Relaxed structures: RuCo4NiAl2

In RuCo4NiAl2, every Al atom was replaced by Ti, Ga, In or Pt. Each began in the structure of RuCo4NiAl2, and the atoms and the lattice relaxed within its symmetry.

RuCo4NiAl2 (R-3m), spin-polarized, relaxed in PBEsol (VASP):
{"group": "R-3m", "cell": {"a": 4.028, "c": 19.64}, "sites": [["Al", "6c", 0, 0, 0.2489], ["Co", "6c", 0, 0, 0.1261], ["Co", "6c", 0, 0, 0.3765], ["Ni", "3b", 0, 0, 0.5], ["Ru", "3a", 0, 0, 0]]}

RuCo4NiTi2 (R-3m), spin-polarized, unstable to distortion according to a learned potential, relaxed in PBEsol (VASP):
{"group": "R-3m", "cell": {"a": 4.067, "c": 19.98}, "sites": [["Co", "6c", 0, 0, 0.1213], ["Co", "6c", 0, 0, 0.3732], ["Ni", "3b", 0, 0, 0.5], ["Ru", "3a", 0, 0, 0], ["Ti", "6c", 0, 0, 0.2426]]}

RuCo4NiGa2 (R-3m), spin-polarized, relaxed in PBEsol (VASP):
{"group": "R-3m", "cell": {"a": 4.034, "c": 19.668}, "sites": [["Co", "6c", 0, 0, 0.1264], ["Co", "6c", 0, 0, 0.3768], ["Ga", "6c", 0, 0, 0.2491], ["Ni", "3b", 0, 0, 0.5], ["Ru", "3a", 0, 0, 0]]}

RuCo4NiIn2 (R-3m), spin-polarized, relaxed in PBEsol (VASP):
{"group": "R-3m", "cell": {"a": 4.198, "c": 20.472}, "sites": [["Co", "6c", 0, 0, 0.125], ["Co", "6c", 0, 0, 0.3755], ["In", "6c", 0, 0, 0.2486], ["Ni", "3b", 0, 0, 0.5], ["Ru", "3a", 0, 0, 0]]}

RuCo4NiPt2 (R-3m), spin-polarized, unstable to distortion according to a learned potential, relaxed in PBEsol (VASP):
{"group": "R-3m", "cell": {"a": 4.114, "c": 20.03}, "sites": [["Co", "6c", 0, 0, 0.1289], ["Co", "6c", 0, 0, 0.3815], ["Ni", "3b", 0, 0, 0.5], ["Pt", "6c", 0, 0, 0.2534], ["Ru", "3a", 0, 0, 0]]}

RuCo4NiGa2 (R-3m), held on the lattice of RuCo4NiAl2, spin-polarized, relaxed in r2SCAN (VASP):
{"group": "R-3m", "cell": {"a": 4.056, "c": 19.842}, "sites": [["Co", "6c", 0, 0, 0.1268], ["Co", "6c", 0, 0, 0.3771], ["Ga", "6c", 0, 0, 0.2493], ["Ni", "3b", 0, 0, 0.5], ["Ru", "3a", 0, 0, 0]]}

RuCo4NiGa2 (R-3m), held on the lattice of RuCo4NiAl2, spin-polarized, relaxed in PBEsol (VASP):
{"group": "R-3m", "cell": {"a": 4.028, "c": 19.64}, "sites": [["Co", "6c", 0, 0, 0.1265], ["Co", "6c", 0, 0, 0.3768], ["Ga", "6c", 0, 0, 0.2491], ["Ni", "3b", 0, 0, 0.5], ["Ru", "3a", 0, 0, 0]]}
